Relaxed structures: Ba4Se2IBr

One point defect at a time was put into Ba4Se2IBr: I vacancy; H interstitial. The perfect cell has 32 atoms. Its lattice was held, and the atoms relaxed.

A neutral I vacancy in Ba4Se2IBr (P2/m), 32-atom cell, relaxed in r2SCAN:
{"group": "C2/m", "cell": {"a": 16.343, "b": 18.839, "c": 9.587, "beta": 124.64}, "sites": [["Ba", "4i", 0.2398, 0.5, 0.2255], ["Ba", "4i", 0.2468, 0, 0.2338], ["Ba", "8j", 0.0069, 0.379, 0.7684], ["Ba", "8j", 0.0074, 0.1256, 0.7804], ["Ba", "8j", 0.239, 0.2499, 0.2238], ["Br", "8j", 0.2484, 0.1261, 0.5004], ["I", "2c", 0, 0, 0.5], ["I", "4h", 0, 0.2487, 0.5], ["Se", "2a", 0, 0, 0], ["Se", "2b", 0, 0.5, 0], ["Se", "4g", 0, 0.2537, 0], ["Se", "8j", 0.2499, 0.1249, 0.9997]]}

A neutral I vacancy in Ba4Se2IBr (P2/m), 32-atom cell, relaxed in PBEsol:
{"group": "C2/m", "cell": {"a": 16.068, "b": 18.508, "c": 9.421, "beta": 124.68}, "sites": [["Ba", "4i", 0.2405, 0.5, 0.2276], ["Ba", "4i", 0.2466, 0, 0.2344], ["Ba", "8j", 0.0064, 0.3787, 0.7676], ["Ba", "8j", 0.0066, 0.1257, 0.7783], ["Ba", "8j", 0.2397, 0.25, 0.2259], ["Br", "8j", 0.2488, 0.1259, 0.5003], ["I", "2c", 0, 0, 0.5], ["I", "4h", 0, 0.249, 0.5], ["Se", "2a", 0, 0, 0], ["Se", "2b", 0, 0.5, 0], ["Se", "4g", 0, 0.254, 0], ["Se", "8j", 0.25, 0.1249, 0.9998]]}

A neutral H interstitial in Ba4Se2IBr (P2/m), 32-atom cell, relaxed in r2SCAN:
33
Lattice="5.4443 0 7.8913 -8.1716 9.4197 -0.0049 -8.1716 -9.4197 -0.0049" pbc="T T T"
Se -8.206 -4.819 0.004
Se -0.034 -0.033 0.009
Se -4.123 -2.452 0.107
Se -12.295 -2.401 0.102
Se -8.257 -0.029 0.068
Se -8.257 4.596 0.068
Ba -6.704 2.284 1.741
Ba -6.63 -7.136 1.839
Ba -6.86 -2.384 1.791
Ba -2.786 -0.045 1.76
Ba -2.786 4.612 1.76
Ba -6.86 6.951 1.791
Ba -11.085 0.108 1.864
Ba -11.085 4.46 1.864
H -4.188 -7.136 3.043
I -9.644 -2.407 3.949
I -1.302 2.284 3.941
Br -5.621 -4.529 4.045
I -1.472 -2.446 3.954
Br -5.481 -0.073 3.97
I -9.299 2.284 3.991
Br -5.481 4.641 3.97
Br -5.621 9.097 4.045
Ba -4.141 -7.136 5.879
Ba -4.099 2.284 6.08
Ba -0.011 -4.71 6.171
Ba -4.175 -2.384 6.203
Ba -8.183 -0.142 6.166
Ba -0.044 -0.105 6.197
Ba -0.044 4.672 6.197
Ba -4.175 6.951 6.203
Se -6.829 2.284 7.688
Se 1.399 2.284 7.812

A neutral H interstitial in Ba4Se2IBr (P2/m), 32-atom cell, relaxed in PBEsol:
33
Lattice="5.3545 0 7.7519 -8.0341 9.2538 -0.0067 -8.0341 -9.2538 -0.0067" pbc="T T T"
Se -8.068 -4.736 0.004
Se -0.034 -0.031 0.011
Se -12.091 -2.36 0.099
Se -4.057 -2.407 0.106
Se -8.117 -0.029 0.065
Se -8.117 4.516 0.065
Ba -2.741 -0.043 1.744
Ba -6.592 2.243 1.726
Ba -2.741 4.53 1.744
Ba -6.52 -7.01 1.816
Ba -6.746 -2.346 1.776
Ba -10.894 0.099 1.838
Ba -10.894 4.388 1.838
Ba -6.746 6.833 1.776
H -4.096 -7.01 2.976
I -9.483 -2.365 3.876
I -1.449 -2.402 3.883
Br -5.39 -0.072 3.898
I -9.158 2.243 3.914
I -1.277 2.243 3.871
Br -5.39 4.559 3.898
Br -5.516 -4.479 3.965
Br -5.516 8.966 3.965
Ba -4.068 -7.01 5.768
Ba -0.008 -4.629 6.046
Ba -8.042 -0.138 6.04
Ba -4.032 2.243 5.956
Ba -4.107 -2.345 6.076
Ba -0.04 -0.106 6.072
Ba -0.04 4.592 6.072
Ba -4.107 6.832 6.076
Se -6.712 2.243 7.558
Se 1.375 2.243 7.673
